Orthorhombic CaV2S4 from first principles

This crystal was derived from CaV2O4 (Pnma) by replacing O by S.

We optimised the atoms and lattice with plane-wave r2SCAN in VASP, keeping the symmetry. We then ran MS-PBEl (VASP) on the result. For comparison we relaxed it with PBEsol (Quantum ESPRESSO).

Computing times, on virtual CPUs of a shared Intel Xeon server
Method | k-points | One run
r2SCAN (VASP) | 3×9×3 | not given
PBEsol (Quantum ESPRESSO) | 3×9×3 | 8.4 min on 16 CPUs
MS-PBEl (VASP) | 3×9×3 | not given
One run is the wall time to compute the 28-atom cell from scratch, at fixed geometry with those k-points, plus any analysis of its bands, orbitals and charges, which differs between methods.

r2SCAN tends to overstate a metal's moments. The formation energy's elemental references include the S8 molecule. MS-PBEl is a meta-GGA “made simple”, meant for molecules on metals. The density of states is a broadened average over interpolated bands, and can be 20% or more from the value at the Fermi level itself. The spins were started parallel, and another order may lie lower. A review of the runs doubts the density of states, as the average over energy may be far from the value at the Fermi level itself, and can even change the other way.

data_CaV2S4
_symmetry_space_group_name_H-M 'Pnma'
_symmetry_Int_Tables_number 62
_cell_length_a 11.148
_cell_length_b 3.558
_cell_length_c 12.908
_cell_angle_alpha 90
_cell_angle_beta 90
_cell_angle_gamma 90
loop_
_atom_site_label
_atom_site_fract_x
_atom_site_fract_y
_atom_site_fract_z
S1 0.0877 0.25 0.4294
S2 0.2968 0.25 0.1606
S3 0.3814 0.25 0.4713
S4 0.0312 0.75 0.2131
Ca1 0.2385 0.25 0.8348
V1 0.054 0.25 0.6164
V2 0.0851 0.25 0.101

Property | Method and value
Formation energy (eV/atom) | r2SCAN gives −1.540, PBEsol gives −1.288
Spin moment per atom (μB) | r2SCAN gives 0.57, PBEsol gives 0.57, MS-PBEl gives 0.57
Volume per atom (Å³) | r2SCAN gives 18.29, PBEsol gives 17.41
Density of states within 0.4 eV of E_F (states/eV per atom) | r2SCAN gives 0.47, PBEsol gives 0.64, MS-PBEl gives 0.29

It has no band gap in r2SCAN, and the states at the Fermi level are mainly V d. PBEsol+DMFT in the program w2dynamics has no result, as it moved more charge than its fixed density allows.